Relaxed structures: LiAlC

In LiAlC, every Al atom was replaced by Ga or Tl. Each began in the structure of LiAlC, and the atoms and the lattice relaxed within its symmetry.

LiAlC (F-43m), relaxed in PBEsol (VASP):
{"group": "F-43m", "cell": {"a": 4.891}, "sites": [["Al", "4b", 0, 0, 0.5], ["C", "4c", 0.25, 0.25, 0.25], ["Li", "4a", 0, 0, 0]]}

LiAlC (F-43m), relaxed in WC (GPAW):
{"group": "F-43m", "cell": {"a": 4.915}, "sites": [["Al", "4b", 0, 0, 0.5], ["C", "4c", 0.25, 0.25, 0.25], ["Li", "4a", 0, 0, 0]]}

LiAlC (F-43m), relaxed in SCAN (GPAW):
{"group": "F-43m", "cell": {"a": 4.9}, "sites": [["Al", "4b", 0, 0, 0.5], ["C", "4c", 0.25, 0.25, 0.25], ["Li", "4a", 0, 0, 0]]}

LiGaC (F-43m), relaxed in WC (GPAW):
{"group": "F-43m", "cell": {"a": 4.991}, "sites": [["C", "4c", 0.25, 0.25, 0.25], ["Ga", "4b", 0, 0, 0.5], ["Li", "4a", 0, 0, 0]]}

LiGaC (F-43m), relaxed in SCAN (GPAW):
{"group": "F-43m", "cell": {"a": 4.979}, "sites": [["C", "4c", 0.25, 0.25, 0.25], ["Ga", "4b", 0, 0, 0.5], ["Li", "4a", 0, 0, 0]]}

LiTlC (F-43m), relaxed in PBEsol (VASP):
{"group": "F-43m", "cell": {"a": 5.516}, "sites": [["C", "4c", 0.25, 0.25, 0.25], ["Li", "4a", 0, 0, 0], ["Tl", "4b", 0, 0, 0.5]]}

LiTlC (F-43m), relaxed in WC (GPAW):
{"group": "F-43m", "cell": {"a": 5.527}, "sites": [["C", "4c", 0.25, 0.25, 0.25], ["Li", "4a", 0, 0, 0], ["Tl", "4b", 0, 0, 0.5]]}

LiTlC (F-43m), relaxed in SCAN (GPAW):
{"group": "F-43m", "cell": {"a": 5.534}, "sites": [["C", "4c", 0.25, 0.25, 0.25], ["Li", "4a", 0, 0, 0], ["Tl", "4b", 0, 0, 0.5]]}

LiGaC (F-43m), held on the lattice of LiAlC, relaxed in r2SCAN (VASP):
{"group": "F-43m", "cell": {"a": 4.897}, "sites": [["C", "4c", 0.25, 0.25, 0.25], ["Ga", "4b", 0, 0, 0.5], ["Li", "4a", 0, 0, 0]]}

LiGaC (F-43m), held on the lattice of LiAlC, relaxed in PBEsol (VASP):
{"group": "F-43m", "cell": {"a": 4.891}, "sites": [["C", "4c", 0.25, 0.25, 0.25], ["Ga", "4b", 0, 0, 0.5], ["Li", "4a", 0, 0, 0]]}

LiGaC (F-43m), held on the lattice of LiAlC, relaxed in WC (GPAW):
{"group": "F-43m", "cell": {"a": 4.915}, "sites": [["C", "4c", 0.25, 0.25, 0.25], ["Ga", "4b", 0, 0, 0.5], ["Li", "4a", 0, 0, 0]]}

LiGaC (F-43m), held on the lattice of LiAlC, relaxed in SCAN (GPAW):
{"group": "F-43m", "cell": {"a": 4.9}, "sites": [["C", "4c", 0.25, 0.25, 0.25], ["Ga", "4b", 0, 0, 0.5], ["Li", "4a", 0, 0, 0]]}
